Relaxed structures: Hg5O4Br2

One point defect at a time was put into Hg5O4Br2: O vacancy; Hg vacancy (site 2 of 3); Br-on-Hg antisite (site 3 of 3). The perfect cell has 44 atoms. Its lattice was held, and the atoms relaxed.

Hg5O4Br2 (Ibam), relaxed in PBEsol:
{"group": "Ibam", "cell": {"a": 6.164, "b": 11.89, "c": 11.693}, "sites": [["Br", "8j", 0.2283, 0.3925, 0.5], ["Hg", "4a", 0, 0, 0.25], ["Hg", "8g", 0, 0.3419, 0.25], ["Hg", "8j", 0.2137, 0.1418, 0.5], ["O", "16k", 0.1997, 0.1456, 0.3223]]}

A neutral O vacancy in Hg5O4Br2 (Ibam), 44-atom cell, relaxed in PBEsol:
43
Lattice="-3.0822 5.9448 5.8467 3.0822 -5.9448 5.8467 12.3287 0 0" pbc="T T T"
O 4.968 -1.832 2.067
O 11.167 -1.517 2.098
O 7.458 1.682 2.069
Hg 2.838 2.016 2.682
Hg 0.399 0.23 2.79
Hg 3.121 -1.964 2.937
Hg 9.328 -1.648 2.934
Hg 9.316 1.823 2.883
Hg 6.069 -0.002 3.062
O 7.464 -1.635 3.738
O 4.758 1.633 3.72
O 11.174 1.701 3.715
O 1.264 -1.652 3.757
Br 1.687 1.308 5.661
Br 4.776 4.626 5.748
Br 7.63 -4.695 5.814
Br 13.866 -4.574 5.798
Hg 10.592 -4.284 5.835
Hg 7.505 -1.704 5.826
Hg 1.273 -1.608 5.843
Br 4.492 -1.446 5.85
Hg 4.721 1.617 5.803
Hg 11.04 1.637 5.807
Hg 1.794 4.241 5.835
Br -1.371 4.628 5.777
Br 10.588 -1.292 5.946
Br 7.761 1.283 5.9
Hg 7.919 4.281 5.891
Hg 4.437 -4.348 6.244
O 7.332 -1.849 7.911
O 1.188 -1.624 7.918
O 4.811 1.608 7.882
O 11.092 1.761 7.887
Hg 6.204 -0.003 8.708
Hg 9.242 1.924 8.729
Hg 9.207 -2.058 8.795
Hg 3.013 -1.723 8.778
Hg 3.016 1.761 8.834
Hg 12.261 0.05 9.04
O 4.888 -1.746 9.569
O 7.406 1.744 9.6
O 11.064 -1.747 9.662
O 1.242 1.665 9.833

A neutral Hg vacancy (site 2 of 3) in Hg5O4Br2 (Ibam), 44-atom cell, relaxed in PBEsol:
43
Lattice="-3.0822 5.9448 5.8467 3.0822 -5.9448 5.8467 12.3287 0 0" pbc="T T T"
O 4.899 -1.715 2.042
O 1.722 1.007 1.951
O 11.056 -1.718 2.077
O 7.414 1.804 2.087
Hg 3.084 -1.868 2.929
Hg 9.177 -1.772 2.882
Hg 9.303 2.037 2.892
Hg 2.781 2.598 2.879
Hg 0.039 -0.043 2.951
Hg 6.026 0.087 3.176
O 1.253 -1.82 3.817
O 7.335 -1.588 3.761
O 11.117 1.6 3.754
O 4.834 1.737 3.8
Br 1.683 1.282 5.651
Br -1.398 4.433 5.745
Br 7.625 -4.551 5.828
Hg 4.539 -4.535 5.804
Br 10.532 -1.251 5.761
Hg 11.032 1.635 5.813
Hg 4.791 1.681 5.841
Hg 1.769 4.331 5.842
Br 13.79 -4.702 5.86
Hg 10.603 -4.202 5.893
Hg 1.324 -1.75 5.885
Hg 7.436 -1.622 5.859
Br 4.482 -1.476 5.926
Hg 7.902 4.255 5.855
Br 4.813 4.729 5.887
Br 7.872 1.295 5.967
O 1.124 -1.76 7.894
O 7.377 -1.714 7.942
O 11.14 1.659 7.913
O 4.881 1.809 7.886
Hg 0.053 -0.068 8.432
Hg 3.038 1.886 8.733
Hg 9.217 -2.012 8.809
Hg 9.298 1.875 8.789
Hg 6.144 0.136 9.083
O 1.225 1.695 9.626
O 11.059 -1.784 9.661
O 4.988 -1.539 9.652
O 7.439 1.799 9.653

A neutral Br-on-Hg antisite (site 3 of 3) in Hg5O4Br2 (Ibam), 44-atom cell, spin-polarized, relaxed in PBEsol:
44
Lattice="-3.0822 5.9448 5.8467 3.0822 -5.9448 5.8467 12.3287 0 0" pbc="T T T"
O 1.26 1.718 2.008
O 4.951 -1.753 2.101
O 11.089 -1.701 2.064
O 7.377 1.743 2.131
Hg 6.185 -0.008 2.834
Hg 9.241 -1.916 2.922
Hg 3.094 -1.844 2.925
Hg 3.095 1.871 2.879
Hg 12.313 0.013 3.014
Hg 9.236 1.886 2.955
O 7.391 -1.767 3.786
O 1.24 -1.698 3.753
O 4.917 1.718 3.772
O 11.116 1.747 3.754
Br 7.769 -4.752 5.847
Br 13.429 -4.623 5.847
Br 4.415 -4.238 5.847
Hg 10.572 -4.228 5.847
Hg 1.332 -1.716 5.847
Hg 7.467 -1.715 5.847
Br 10.684 -1.252 5.847
Br 4.453 -1.196 5.847
Br 1.639 1.27 5.847
Br 7.864 1.291 5.847
Hg 4.83 1.664 5.847
Hg 11.019 1.724 5.847
Hg 1.783 4.215 5.847
Hg 7.923 4.314 5.847
Br -1.357 4.607 5.847
Br 4.729 4.619 5.847
O 7.391 -1.767 7.907
O 1.24 -1.698 7.941
O 4.917 1.718 7.922
O 11.116 1.747 7.94
Hg 12.313 0.013 8.679
Hg 9.236 1.886 8.739
Hg 9.241 -1.916 8.772
Hg 3.094 -1.844 8.769
Hg 3.095 1.871 8.814
Hg 6.185 -0.008 8.86
O 4.951 -1.753 9.592
O 11.089 -1.701 9.629
O 7.377 1.743 9.562
O 1.26 1.718 9.686
